Relaxed structures: Cr5Ir

In Cr5Ir, one Ir atom in 4 was replaced by Fe, Ni or Au. All runs used one cell of 24 atoms, in which the atoms and the lattice relaxed.

Fe substituting for Ir in Cr5Ir (P4/mmm), 1 in 4, spin-polarized, relaxed in r2SCAN (doubtful):
{"group": "I4/mmm", "cell": {"a": 5.932, "c": 17.811}, "sites": [["Cr", "4e", 0, 0, 0.1645], ["Cr", "4e", 0, 0, 0.3308], ["Cr", "8f", 0.25, 0.25, 0.25], ["Cr", "8g", 0, 0.5, 0.1669], ["Cr", "16m", 0.2398, 0.2398, 0.4141], ["Fe", "2b", 0, 0, 0.5], ["Ir", "2a", 0, 0, 0], ["Ir", "4c", 0, 0.5, 0]]}

Fe substituting for Ir in Cr5Ir (P4/mmm), 1 in 4, spin-polarized, relaxed in PBEsol:
{"group": "I4/mmm", "cell": {"a": 5.637, "c": 17.487}, "sites": [["Cr", "4e", 0, 0, 0.1678], ["Cr", "4e", 0, 0, 0.3288], ["Cr", "8f", 0.25, 0.25, 0.25], ["Cr", "8g", 0, 0.5, 0.1696], ["Cr", "16m", 0.2446, 0.2446, 0.4071], ["Fe", "2b", 0, 0, 0.5], ["Ir", "2a", 0, 0, 0], ["Ir", "4c", 0, 0.5, 0]]}

Ni substituting for Ir in Cr5Ir (P4/mmm), 1 in 4, spin-polarized, relaxed in r2SCAN (doubtful):
{"group": "I4/mmm", "cell": {"a": 5.946, "c": 17.836}, "sites": [["Cr", "4e", 0, 0, 0.1649], ["Cr", "4e", 0, 0, 0.3314], ["Cr", "8f", 0.25, 0.25, 0.25], ["Cr", "8g", 0, 0.5, 0.1671], ["Cr", "16m", 0.2431, 0.2431, 0.4135], ["Ir", "2a", 0, 0, 0], ["Ir", "4c", 0, 0.5, 0], ["Ni", "2b", 0, 0, 0.5]]}

Ni substituting for Ir in Cr5Ir (P4/mmm), 1 in 4, spin-polarized, relaxed in PBEsol:
{"group": "I4/mmm", "cell": {"a": 5.626, "c": 17.546}, "sites": [["Cr", "4e", 0, 0, 0.1668], ["Cr", "4e", 0, 0, 0.3275], ["Cr", "8f", 0.25, 0.25, 0.25], ["Cr", "8g", 0, 0.5, 0.17], ["Cr", "16m", 0.244, 0.244, 0.4066], ["Ir", "2a", 0, 0, 0], ["Ir", "4c", 0, 0.5, 0], ["Ni", "2b", 0, 0, 0.5]]}

Au substituting for Ir in Cr5Ir (P4/mmm), 1 in 4, spin-polarized, relaxed in r2SCAN (doubtful):
{"group": "I4/mmm", "cell": {"a": 5.986, "c": 18.115}, "sites": [["Au", "2b", 0, 0, 0.5], ["Cr", "4e", 0, 0, 0.1697], ["Cr", "4e", 0, 0, 0.3331], ["Cr", "8f", 0.25, 0.25, 0.25], ["Cr", "8g", 0, 0.5, 0.1681], ["Cr", "16m", 0.2412, 0.2412, 0.0896], ["Ir", "2a", 0, 0, 0], ["Ir", "4c", 0, 0.5, 0]]}

Au substituting for Ir in Cr5Ir (P4/mmm), 1 in 4, spin-polarized, relaxed in PBEsol:
{"group": "I4/mmm", "cell": {"a": 5.633, "c": 17.908}, "sites": [["Au", "2b", 0, 0, 0.5], ["Cr", "4e", 0, 0, 0.1697], ["Cr", "4e", 0, 0, 0.3266], ["Cr", "8f", 0.25, 0.25, 0.25], ["Cr", "8g", 0, 0.5, 0.1714], ["Cr", "16m", 0.2492, 0.2492, 0.0967], ["Ir", "2a", 0, 0, 0], ["Ir", "4c", 0, 0.5, 0]]}
